Relaxed structures: SiC

The amount of Mg in SiC was varied, by putting it in place of one Si atom (site 3 of 7) in cells of 56 and 14 atoms. In each cell the atoms and the lattice relaxed.

Mg substituting for Si (site 3 of 7) in SiC (R3m), 3.57% Mg, spin-polarized, relaxed in r2SCAN:
{"group": "R3m", "cell": {"a": 6.177, "c": 53.187}, "sites": [["C", "3a", 0, 0, 0.0834], ["C", "3a", 0, 0, 0.222], ["C", "3a", 0, 0, 0.3691], ["C", "3a", 0, 0, 0.4638], ["C", "3a", 0, 0, 0.6565], ["C", "3a", 0, 0, 0.845], ["C", "3a", 0, 0, 0.9405], ["C", "9b", 0.0003, 0.5002, 0.2258], ["C", "9b", 0.0004, 0.5002, 0.4641], ["C", "9b", 0.0006, 0.5003, 0.655], ["C", "9b", 0.1667, 0.3334, 0.4165], ["C", "9b", 0.1673, 0.3345, 0.7028], ["C", "9b", 0.168, 0.3361, 0.1778], ["C", "9b", 0.1837, 0.3674, 0.2755], ["Mg", "3a", 0, 0, 0.2612], ["Si", "3a", 0, 0, 0.1191], ["Si", "3a", 0, 0, 0.4048], ["Si", "3a", 0, 0, 0.4992], ["Si", "3a", 0, 0, 0.6915], ["Si", "3a", 0, 0, 0.8806], ["Si", "3a", 0, 0, 0.9763], ["Si", "9b", 0.0002, 0.5001, 0.4997], ["Si", "9b", 0.0006, 0.5003, 0.6908], ["Si", "9b", 0.1667, 0.3334, 0.4522], ["Si", "9b", 0.1669, 0.3338, 0.2135], ["Si", "9b", 0.167, 0.3341, 0.7383], ["Si", "9b", 0.1673, 0.3347, 0.5949], ["Si", "9b", 0.1686, 0.3371, 0.3104]]}

Mg substituting for Si (site 3 of 7) in SiC (R3m), 3.57% Mg, spin-polarized, relaxed in PBEsol (doubtful):
{"group": "R3m", "cell": {"a": 6.172, "c": 53.256}, "sites": [["C", "3a", 0, 0, 0.0364], ["C", "3a", 0, 0, 0.1308], ["C", "3a", 0, 0, 0.278], ["C", "3a", 0, 0, 0.4165], ["C", "3a", 0, 0, 0.5595], ["C", "3a", 0, 0, 0.655], ["C", "3a", 0, 0, 0.8432], ["C", "9b", 0.0001, 0.5001, 0.4168], ["C", "9b", 0.0014, 0.5007, 0.1305], ["C", "9b", 0.0034, 0.5017, 0.6557], ["C", "9b", 0.0351, 0.5176, 0.5576], ["C", "9b", 0.1669, 0.3339, 0.3692], ["C", "9b", 0.167, 0.334, 0.6076], ["C", "9b", 0.1671, 0.3343, 0.1782], ["Mg", "3a", 0, 0, 0.2393], ["Si", "3a", 0, 0, 0.001], ["Si", "3a", 0, 0, 0.0952], ["Si", "3a", 0, 0, 0.3809], ["Si", "3a", 0, 0, 0.5237], ["Si", "3a", 0, 0, 0.6194], ["Si", "3a", 0, 0, 0.8083], ["Si", "9b", 0.0002, 0.5001, 0.3812], ["Si", "9b", 0.0009, 0.5004, 0.095], ["Si", "9b", 0.0018, 0.5009, 0.2387], ["Si", "9b", 0.0039, 0.502, 0.5228], ["Si", "9b", 0.1667, 0.3334, 0.3336], ["Si", "9b", 0.167, 0.3341, 0.1425], ["Si", "9b", 0.1672, 0.3343, 0.9534]]}

Mg substituting for Si (site 3 of 7) in SiC (R3m), 3.57% Mg, spin-polarized, relaxed in r2SCAN+rVV10:
{"group": "R3m", "cell": {"a": 6.171, "c": 53.137}, "sites": [["C", "3a", 0, 0, 0.1565], ["C", "3a", 0, 0, 0.345], ["C", "3a", 0, 0, 0.4405], ["C", "3a", 0, 0, 0.5834], ["C", "3a", 0, 0, 0.7221], ["C", "3a", 0, 0, 0.8691], ["C", "3a", 0, 0, 0.9638], ["C", "9b", 0.0003, 0.5001, 0.7258], ["C", "9b", 0.0004, 0.5002, 0.9641], ["C", "9b", 0.0006, 0.5003, 0.155], ["C", "9b", 0.1667, 0.3334, 0.9165], ["C", "9b", 0.1673, 0.3345, 0.2028], ["C", "9b", 0.168, 0.3361, 0.6778], ["C", "9b", 0.1836, 0.3673, 0.7755], ["Mg", "3a", 0, 0, 0.7612], ["Si", "3a", 0, 0, 0.1915], ["Si", "3a", 0, 0, 0.3806], ["Si", "3a", 0, 0, 0.4763], ["Si", "3a", 0, 0, 0.6191], ["Si", "3a", 0, 0, 0.9048], ["Si", "3a", 0, 0, 0.9992], ["Si", "9b", 0.0002, 0.5001, 0.9997], ["Si", "9b", 0.0006, 0.5003, 0.1908], ["Si", "9b", 0.1667, 0.3334, 0.9522], ["Si", "9b", 0.1669, 0.3339, 0.7135], ["Si", "9b", 0.1671, 0.3341, 0.2383], ["Si", "9b", 0.1674, 0.3348, 0.0949], ["Si", "9b", 0.1685, 0.3371, 0.8104]]}

Mg substituting for Si (site 3 of 7) in SiC (R3m), 14.3% Mg, relaxed in r2SCAN:
14
Lattice="-3.0787 0 0 1.5394 -2.6663 0 1.5394 0.8888 18.5216" pbc="T T T"
C -1.539 -0.889 0.431
Si -1.539 -0.889 2.353
C 0 -1.778 2.939
Mg 0 -1.778 5.066
C -1.539 -0.889 6.383
Si -1.539 -0.889 8.237
C 0 0 8.882
Si 0 0 10.777
C 0 -1.778 11.399
Si 0 -1.778 13.294
C 1.539 -0.889 13.91
Si 1.539 -0.889 15.813
C 0 -1.778 16.434
Si 0 -1.778 18.337

Mg substituting for Si (site 3 of 7) in SiC (R3m), 14.3% Mg, relaxed in PBEsol:
14
Lattice="-3.0772 0 0 1.5386 -2.6649 0 1.5386 0.8883 18.5346" pbc="T T T"
C -1.539 -0.888 0.429
Si -1.539 -0.888 2.349
C 0 -1.777 2.936
Mg 0 -1.777 5.065
C -1.539 -0.888 6.39
Si -1.539 -0.888 8.246
C 0 0 8.894
Si 0 0 10.788
C 0 -1.777 11.411
Si 0 -1.777 13.304
C 1.539 -0.888 13.922
Si 1.539 -0.888 15.823
C 0 -1.777 16.446
Si 0 -1.777 18.347

Mg substituting for Si (site 3 of 7) in SiC (R3m), 14.3% Mg, relaxed in r2SCAN+rVV10:
14
Lattice="-3.0755 0 0 1.5377 -2.6634 0 1.5377 0.8878 18.5054" pbc="T T T"
C -1.538 -0.888 0.431
Si -1.538 -0.888 2.351
C 0 -1.776 2.937
Mg 0 -1.776 5.06
C -1.538 -0.888 6.376
Si -1.538 -0.888 8.23
C 0 0 8.875
Si 0 0 10.768
C 0 -1.776 11.389
Si 0 -1.776 13.282
C 1.538 -0.888 13.899
Si 1.538 -0.888 15.799
C 0 -1.776 16.42
Si 0 -1.776 18.321
